Relaxed structures: Y3GaAlN5

One point defect at a time was put into Y3GaAlN5: Y vacancy (site 1 of 3); Y vacancy (site 3 of 3). The perfect cell has 30 atoms. Its lattice was held, and the atoms relaxed.

A neutral Y vacancy (site 1 of 3) in Y3GaAlN5 (Cm), 30-atom cell, spin-polarized, relaxed in PBEsol (VASP):
29
Lattice="5.3058 -4.8381 0.1307 5.3058 4.8381 0.1307 -3.7011 0 7.1401" pbc="T T T"
Al 0.019 -0.023 0.097
Al 5.325 1.636 0.228
N 3.916 -3.284 0.71
N 3.916 0.058 0.71
N 4.091 3.225 0.795
Y 2.446 -1.613 1.43
Y 2.441 1.665 1.426
Y 7.747 -0.053 1.557
N 6.099 -1.613 1.923
N 0.852 0.021 1.887
N 6.158 1.592 2.017
Y 4.89 -3.178 3.063
Y 4.89 -0.048 3.063
Y 4.959 3.225 3.102
N 3.416 -4.818 3.748
N 3.159 -1.613 3.688
N 3.416 1.592 3.748
Ga 2.181 -3.137 4.731
Ga 2.181 -0.088 4.731
Ga 1.968 3.225 4.826
N 0.868 1.549 4.924
N 6.174 0.063 5.055
N 0.73 -1.613 5.202
Y -0.791 0.138 5.777
Y 4.515 1.475 5.908
N 2.773 -3.29 6.629
N 2.773 0.064 6.629
N 2.886 3.225 6.585
Al 1.685 -1.613 7.204

A neutral Y vacancy (site 3 of 3) in Y3GaAlN5 (Cm), 30-atom cell, spin-polarized, relaxed in PBEsol (VASP):
29
Lattice="5.3058 -4.8381 0.1307 5.3058 4.8381 0.1307 -3.7011 0 7.1401" pbc="T T T"
Al 5.349 -4.767 0.141
Al 5.349 -1.684 0.141
Al 5.315 1.613 0.24
N 3.965 -3.225 0.728
N 4.122 -0.083 0.657
N 4.122 3.308 0.657
Y 2.437 -1.567 1.556
Y 7.742 -0.046 1.687
N 0.71 -0.145 1.799
N 6.015 -1.468 1.929
N 6.17 1.613 2.024
Y 5.188 -3.225 2.969
Y 4.757 0.054 3.01
Y 4.757 3.172 3.01
N 3.368 -4.782 3.769
N 3.368 -1.668 3.769
N 3.267 1.613 3.931
Ga 2.163 -3.225 4.559
Ga 2.113 0.018 4.772
Ga 2.113 3.207 4.772
N 0.715 -1.563 4.97
N 6.021 -0.05 5.1
N 0.758 1.613 5.136
Y -0.82 0.042 5.859
Y 4.486 -1.655 5.99
Y 4.574 1.613 5.952
N 2.749 -3.225 6.473
N 2.941 -0.017 6.596
N 2.941 3.242 6.596
